Relaxed structures: InGeS3

In InGeS3, every In atom was replaced by Al, Ga or Tl. Each began in the structure of InGeS3, and the atoms and the lattice relaxed within its symmetry.

InGeS3 (P-31m), relaxed in r2SCAN+D3(BJ) (VASP):
{"group": "P-31m", "cell": {"a": 6.292, "c": 6.534}, "sites": [["Ge", "2e", 0, 0, 0.1785], ["In", "2c", "1/3", "2/3", 0], ["S", "6k", 0, 0.3431, 0.2585]]}

InGeS3 (P-31m), relaxed in rev-vdW-DF2 (VASP):
{"group": "P-31m", "cell": {"a": 6.331, "c": 6.515}, "sites": [["Ge", "2e", 0, 0, 0.1809], ["In", "2c", "1/3", "2/3", 0], ["S", "6k", 0, 0.3444, 0.263]]}

InGeS3 (P-31m), relaxed in LDA (Quantum ESPRESSO):
{"group": "P-31m", "cell": {"a": 6.223, "c": 6.362}, "sites": [["Ge", "2e", 0, 0, 0.1827], ["In", "2c", "1/3", "2/3", 0], ["S", "6k", 0, 0.3462, 0.2651]]}

InGeS3 (P-31m), relaxed in vdW-DF3-opt2 (Quantum ESPRESSO):
{"group": "P-31m", "cell": {"a": 6.324, "c": 6.475}, "sites": [["Ge", "2e", 0, 0, 0.1815], ["In", "2c", "1/3", "2/3", 0], ["S", "6k", 0, 0.3447, 0.2643]]}

InGeS3 (P-31m), relaxed in r2SCAN+rVV10 (VASP):
{"group": "P-31m", "cell": {"a": 6.305, "c": 6.545}, "sites": [["Ge", "2e", 0, 0, 0.1786], ["In", "2c", "1/3", "2/3", 0], ["S", "6k", 0, 0.3438, 0.2586]]}

InGeS3 (P-31m), relaxed in HSE06+D3(BJ) (VASP):
{"group": "P-31m", "cell": {"a": 6.231, "c": 6.361}, "sites": [["Ge", "2e", 0, 0, 0.1825], ["In", "2c", "1/3", "2/3", 0], ["S", "6k", 0, 0.3444, 0.2641]]}

InGeS3 (P-31m), relaxed in PBEsol+D3(BJ) (SIESTA):
{"group": "P-31m", "cell": {"a": 6.264, "c": 6.246}, "sites": [["Ge", "2e", 0, 0, 0.188], ["In", "2c", "1/3", "2/3", 0], ["S", "6k", 0, 0.3482, 0.2742]]}

AlGeS3 (P-31m), relaxed in rev-vdW-DF2 (VASP):
{"group": "P-31m", "cell": {"a": 6.058, "c": 6.379}, "sites": [["Al", "2c", "1/3", "2/3", 0], ["Ge", "2e", 0, 0, 0.1815], ["S", "6k", 0, 0.366, 0.2425]]}

AlGeS3 (P-31m), relaxed in vdW-DF3-opt2 (Quantum ESPRESSO):
{"group": "P-31m", "cell": {"a": 6.055, "c": 6.353}, "sites": [["Al", "2c", "1/3", "2/3", 0], ["Ge", "2e", 0, 0, 0.1819], ["S", "6k", 0, 0.3661, 0.2435]]}

AlGeS3 (P-31m), relaxed in HSE06+D3(BJ) (VASP):
{"group": "P-31m", "cell": {"a": 5.96, "c": 6.236}, "sites": [["Al", "2c", "1/3", "2/3", 0], ["Ge", "2e", 0, 0, 0.1831], ["S", "6k", 0, 0.3648, 0.245]]}

GaGeS3 (P-31m), relaxed in rev-vdW-DF2 (VASP):
{"group": "P-31m", "cell": {"a": 6.105, "c": 6.443}, "sites": [["Ga", "2c", "1/3", "2/3", 0], ["Ge", "2e", 0, 0, 0.1813], ["S", "6k", 0, 0.3608, 0.2479]]}

GaGeS3 (P-31m), relaxed in vdW-DF3-opt2 (Quantum ESPRESSO):
{"group": "P-31m", "cell": {"a": 6.099, "c": 6.399}, "sites": [["Ga", "2c", "1/3", "2/3", 0], ["Ge", "2e", 0, 0, 0.1822], ["S", "6k", 0, 0.361, 0.2497]]}

GaGeS3 (P-31m), relaxed in HSE06+D3(BJ) (VASP):
{"group": "P-31m", "cell": {"a": 6.009, "c": 6.284}, "sites": [["Ga", "2c", "1/3", "2/3", 0], ["Ge", "2e", 0, 0, 0.183], ["S", "6k", 0, 0.3604, 0.2495]]}

TlGeS3 (P-31m), relaxed in rev-vdW-DF2 (VASP):
{"group": "P-31m", "cell": {"a": 6.451, "c": 6.505}, "sites": [["Ge", "2e", 0, 0, 0.1843], ["S", "6k", 0, 0.3342, 0.2749], ["Tl", "2c", "1/3", "2/3", 0]]}

TlGeS3 (P-31m), relaxed in LDA (Quantum ESPRESSO):
{"group": "P-31m", "cell": {"a": 6.333, "c": 6.295}, "sites": [["Ge", "2e", 0, 0, 0.1873], ["S", "6k", 0, 0.3368, 0.2788], ["Tl", "2c", "1/3", "2/3", 0]]}

TlGeS3 (P-31m), relaxed in vdW-DF3-opt2 (Quantum ESPRESSO):
{"group": "P-31m", "cell": {"a": 6.447, "c": 6.467}, "sites": [["Ge", "2e", 0, 0, 0.1849], ["S", "6k", 0, 0.3344, 0.2764], ["Tl", "2c", "1/3", "2/3", 0]]}

TlGeS3 (P-31m), relaxed in r2SCAN+rVV10 (VASP):
{"group": "P-31m", "cell": {"a": 6.412, "c": 6.56}, "sites": [["Ge", "2e", 0, 0, 0.1811], ["S", "6k", 0, 0.3348, 0.2688], ["Tl", "2c", "1/3", "2/3", 0]]}

TlGeS3 (P-31m), relaxed in HSE06+D3(BJ) (VASP):
{"group": "P-31m", "cell": {"a": 6.324, "c": 6.366}, "sites": [["Ge", "2e", 0, 0, 0.1847], ["S", "6k", 0, 0.3368, 0.2728], ["Tl", "2c", "1/3", "2/3", 0]]}

TlGeS3 (P-31m), relaxed in PBEsol+D3(BJ) (SIESTA):
{"group": "P-31m", "cell": {"a": 6.372, "c": 6.219}, "sites": [["Ge", "2e", 0, 0, 0.1913], ["S", "6k", 0, 0.3391, 0.2866], ["Tl", "2c", "1/3", "2/3", 0]]}

AlGeS3 (P-31m), held on the lattice of InGeS3, relaxed in r2SCAN+D3(BJ) (VASP):
{"group": "P-31m", "cell": {"a": 6.292, "c": 6.534}, "sites": [["Al", "2c", "1/3", "2/3", 0], ["Ge", "2e", 0, 0, 0.1758], ["S", "6k", 0, 0.3577, 0.2284]]}

AlGeS3 (P-31m), held on the lattice of InGeS3, relaxed in rev-vdW-DF2 (VASP):
{"group": "P-31m", "cell": {"a": 6.331, "c": 6.512}, "sites": [["Al", "2c", "1/3", "2/3", 0], ["Ge", "2e", 0, 0, 0.1782], ["S", "6k", 0, 0.36, 0.2315]]}

AlGeS3 (P-31m), held on the lattice of InGeS3, relaxed in vdW-DF3-opt2 (Quantum ESPRESSO):
{"group": "P-31m", "cell": {"a": 6.324, "c": 6.476}, "sites": [["Al", "2c", "1/3", "2/3", 0], ["Ge", "2e", 0, 0, 0.179], ["S", "6k", 0, 0.3602, 0.2328]]}

AlGeS3 (P-31m), held on the lattice of InGeS3, relaxed in HSE06+D3(BJ) (VASP):
{"group": "P-31m", "cell": {"a": 6.231, "c": 6.362}, "sites": [["Al", "2c", "1/3", "2/3", 0], ["Ge", "2e", 0, 0, 0.1798], ["S", "6k", 0, 0.358, 0.2341]]}
